Crystal record: Nb4BC7 (P-6m2)

Nb4BC7 was derived from WB2 (P63/mmc) by replacing W by Nb, then replacing 87.5% of the B by C in an ordered pattern.

How was it computed?
The geometry is from r2SCAN (our DFT code, 500 eV cutoff) under symmetry constraints. Values from the hybrid HSE06 (our DFT code) and PBEsol (our DFT code) follow a separate relaxation.

Computing times, on virtual CPUs of a shared AMD EPYC server
Method | k-points | One run
r2SCAN (our DFT code) | 11×11×2 | 38 s on 1 CPU
r2SCAN (VASP) | 11×11×2 | not given
PBEsol (our DFT code) | 11×11×2 | 18 s on 1 CPU
MS-B86bl (VASP) | 11×11×2 | not given
HISS (our DFT code) | 10×10×2 | 1.7 min on 2 CPUs
HSE06 (our DFT code) | 10×10×2 | 91 s on 2 CPUs
RPA@r2SCAN (VASP) | n/a | not given
One run is the wall time to compute the 12-atom cell from scratch, at fixed geometry with those k-points, plus any analysis of its bands, orbitals and charges, which differs between methods. The RPA's time for a cell covers about twenty starts of its program, on the primitive cell and several k-meshes, which count as one run.

The cell's proportions changed by 22% as it relaxed. A machine-learned potential finds that this structure, once disturbed, distorts and gains at least 110 meV per atom. The formation energy's elemental references include diamond-cubic C. HSE06 tends to make a metal's bands too wide and its moments too large, so a GGA is often nearer to measurement. The density of states is a broadened average over interpolated bands, and can be 20% or more from the value at the Fermi level itself.

Where are the atoms?
data_Nb4BC7
_symmetry_space_group_name_H-M 'P-6m2'
_symmetry_Int_Tables_number 187
_cell_length_a 2.757
_cell_length_b 2.757
_cell_length_c 16.555
_cell_angle_alpha 90
_cell_angle_beta 90
_cell_angle_gamma 120
loop_
_atom_site_label
_atom_site_fract_x
_atom_site_fract_y
_atom_site_fract_z
C1 0 0 0
C2 0 0 0.5
B1 0.3333 0.6667 0
C3 0.6667 0.3333 0.5
C4 0.3333 0.6667 0.2271
C5 0.6667 0.3333 0.2571
Nb1 0.3333 0.6667 0.3635
Nb2 0.6667 0.3333 0.1195

What does the calculation predict?
Method | Formation energy (eV/atom) | Volume per atom (Å³) | Density of states within 0.4 eV of E_F (states/eV per atom)
r2SCAN | 0.491 | 9.08 | 0.34
HSE06 | 0.509 | 8.90 | 0.26
PBEsol | 0.446 | 8.87 | 0.36

It has no band gap in r2SCAN, and the states at the Fermi level are mainly Nb d. It has none in HISS or HSE06 either.

What is known of its stability?
At 0 K, PBEsol finds it unstable, with imaginary vibration at the zone centre (down to 530i cm⁻¹). In r2SCAN it is unstable against its elements. The RPA's numerical error is about 5 meV per atom in a crystal with a clear gap and 15 in one without, or at times three times that, so it doesn't resolve smaller differences. In RPA@r2SCAN (VASP), at the r2SCAN geometry, this crystal's formation energy from the elements is 0.514 eV/atom.